Crystal record: Ga2Al2SiO8 (C2/m)

The starting structure is that of Ga4GeO8 (C2/m), with half of the Ga replaced by Al and Ge replaced by Si in one ordered arrangement.

PBEsol: plane-wave DFT, gave the structure
PBE0: hybrid DFT, at the PBEsol geometry
MACE-MPA-0+D3(BJ): machine-learned potential, relaxed for itself
r2SCAN+D4: meta-GGA DFT, relaxed for itself

Computing times, on virtual CPUs of a shared Intel Xeon (Granite Rapids) server
Method | k-points | One run
PBEsol | 9×9×9 | 79 s on 4 CPUs
r2SCAN+D4 | 9×9×9 | 1.7 min on 4 CPUs
PBE0 | 5×5×5 | 2.6 min on 4 CPUs
MACE-MPA-0+D3(BJ) | n/a | under 1 s on 1 CPU
One run is the wall time to compute the 13-atom cell from scratch, at fixed geometry with those k-points, plus any analysis of its bands, orbitals and charges, which differs between methods.

The crystal is monoclinic (C2/m). Its primitive cell in fractional coordinates:
a, b, c = 2.915, 6.242, 7.639 Å; α, β, γ = 82.16°, 101°, 103.5°
O 0.8932 0.4886 0.2978
O 0.1068 0.5114 0.7022
O 0.4493 0.8216 0.0769
O 0.5507 0.1784 0.9231
O 0.6421 0.8236 0.4605
O 0.8424 0.8885 0.7963
O 0.1576 0.1115 0.2037
O 0.3579 0.1764 0.5395
Al 0.4642 0.6481 0.2802
Al 0.5358 0.3519 0.7198
Si 0 0 0
Ga 0.7608 0.1649 0.3568
Ga 0.2392 0.8351 0.6432

Al has 4 O at 1.75 to 1.80 Å; Ga has 6 O at 1.90 to 2.14 Å; Si has 6 O at 1.73 to 1.87 Å.

Property | PBEsol | PBE0 | MACE-MPA-0+D3(BJ) | r2SCAN+D4
Band gap (eV) | 3.54 | 6.25 | n/a | 4.51
Formation energy (eV/atom) | −2.528 | n/a | −2.679 | −2.747
Volume per atom (Å³) | 10.16 | n/a | 10.27 | 10.00
Bulk modulus (GPa) | 184 | n/a | 181 | n/a
Harmonic-mean electron mass (m_e) | 0.343 | n/a | n/a | 0.361
Shear modulus (GPa) | 91 | n/a | 90 | n/a

In PBEsol the gap is nearly direct; the valence edge is mainly O p; the conduction edge is mainly O s and Ga s.

At 0 K, PBEsol finds no imaginary vibration at the zone centre.